Relaxed structures: YAl3B4O12

In YAl3B4O12, one Al atom in 6 was replaced by Zn, Ga or In. All runs used one cell of 40 atoms, in which the atoms and the lattice relaxed.

YAl3B4O12 (R32), relaxed in r2SCAN:
{"group": "R32", "cell": {"a": 9.286, "c": 7.224}, "sites": [["Al", "9d", 0, 0.4442, 0], ["B", "3b", 0, 0, 0.5], ["B", "9e", 0, 0.557, 0.5], ["O", "9e", 0, 0.1488, 0.5], ["O", "9e", 0, 0.4087, 0.5], ["O", "18f", 0.0331, 0.816, 0.1881], ["Y", "3a", 0, 0, 0]]}

YAl3B4O12 (R32), relaxed in r2SCAN+rVV10:
{"group": "R32", "cell": {"a": 9.276, "c": 7.194}, "sites": [["Al", "9d", 0, 0.4441, 0], ["B", "3b", 0, 0, 0.5], ["B", "9e", 0, 0.5571, 0.5], ["O", "9e", 0, 0.1489, 0.5], ["O", "9e", 0, 0.4087, 0.5], ["O", "18f", 0.0334, 0.8162, 0.188], ["Y", "3a", 0, 0, 0]]}

Zn substituting for Al in YAl3B4O12 (R32), 1 in 6, spin-polarized, relaxed in r2SCAN:
{"group": "C2", "cell": {"a": 11.11, "b": 9.353, "c": 7.271, "beta": 103.57}, "sites": [["Al", "2a", 0, 0.556, 0], ["Al", "4c", 0.2214, 0.722, 0.9439], ["Al", "4c", 0.2233, 0.2231, 0.4422], ["B", "4c", 0.027, 0.281, 0.8091], ["B", "4c", 0.0294, 0.7761, 0.3019], ["B", "4c", 0.2481, 0.4981, 0.2491], ["B", "4c", 0.2499, 0.9425, 0.2481], ["O", "4c", 0.0158, 0.427, 0.813], ["O", "4c", 0.0171, 0.9203, 0.2949], ["O", "4c", 0.0461, 0.6995, 0.8421], ["O", "4c", 0.0524, 0.2101, 0.3327], ["O", "4c", 0.1094, 0.7008, 0.4398], ["O", "4c", 0.1117, 0.2031, 0.9379], ["O", "4c", 0.1754, 0.5723, 0.0996], ["O", "4c", 0.1855, 0.0767, 0.6028], ["O", "4c", 0.187, 0.3745, 0.591], ["O", "4c", 0.1872, 0.8748, 0.0871], ["O", "4c", 0.2469, 0.851, 0.7495], ["O", "4c", 0.2487, 0.5905, 0.7518], ["Y", "2a", 0, 0.006, 0], ["Y", "2b", 0, 0.4998, 0.5], ["Zn", "2b", 0, 0.051, 0.5]]}

Zn substituting for Al in YAl3B4O12 (R32), 1 in 6, spin-polarized, relaxed in PBEsol:
{"group": "C2", "cell": {"a": 11.105, "b": 9.359, "c": 7.266, "beta": 103.34}, "sites": [["Al", "2a", 0, 0.5557, 0], ["Al", "4c", 0.2216, 0.7221, 0.944], ["Al", "4c", 0.2235, 0.2229, 0.4431], ["B", "4c", 0.0272, 0.2806, 0.8085], ["B", "4c", 0.029, 0.7763, 0.3021], ["B", "4c", 0.2478, 0.4984, 0.2494], ["B", "4c", 0.25, 0.9428, 0.2481], ["O", "4c", 0.0155, 0.427, 0.8113], ["O", "4c", 0.0164, 0.9209, 0.2937], ["O", "4c", 0.0464, 0.6993, 0.842], ["O", "4c", 0.0522, 0.2095, 0.3335], ["O", "4c", 0.1088, 0.7007, 0.4403], ["O", "4c", 0.1113, 0.2023, 0.9379], ["O", "4c", 0.1751, 0.5723, 0.099], ["O", "4c", 0.1859, 0.0764, 0.6022], ["O", "4c", 0.1859, 0.3749, 0.5909], ["O", "4c", 0.1864, 0.8754, 0.0869], ["O", "4c", 0.2474, 0.8508, 0.7497], ["O", "4c", 0.2487, 0.5911, 0.7516], ["Y", "2a", 0, 0.0061, 0], ["Y", "2b", 0, 0.5001, 0.5], ["Zn", "2b", 0, 0.0506, 0.5]]}

Zn substituting for Al in YAl3B4O12 (R32), 1 in 6, spin-polarized, relaxed in r2SCAN+rVV10:
{"group": "C2", "cell": {"a": 11.064, "b": 9.342, "c": 7.252, "beta": 103.39}, "sites": [["Al", "2a", 0, 0.556, 0], ["Al", "4c", 0.2214, 0.722, 0.9438], ["Al", "4c", 0.2233, 0.2231, 0.4422], ["B", "4c", 0.0272, 0.2811, 0.8091], ["B", "4c", 0.0294, 0.7761, 0.3023], ["B", "4c", 0.2482, 0.4981, 0.2489], ["B", "4c", 0.2498, 0.9425, 0.2481], ["O", "4c", 0.0159, 0.4272, 0.8129], ["O", "4c", 0.0172, 0.9205, 0.2953], ["O", "4c", 0.0461, 0.6995, 0.842], ["O", "4c", 0.0521, 0.2102, 0.3331], ["O", "4c", 0.1095, 0.7006, 0.4401], ["O", "4c", 0.1117, 0.203, 0.9381], ["O", "4c", 0.1755, 0.5724, 0.0995], ["O", "4c", 0.1851, 0.0768, 0.6029], ["O", "4c", 0.187, 0.3743, 0.5909], ["O", "4c", 0.187, 0.8748, 0.0869], ["O", "4c", 0.2469, 0.8509, 0.7495], ["O", "4c", 0.2489, 0.5905, 0.7517], ["Y", "2a", 0, 0.006, 0], ["Y", "2b", 0, 0.4994, 0.5], ["Zn", "2b", 0, 0.0513, 0.5]]}
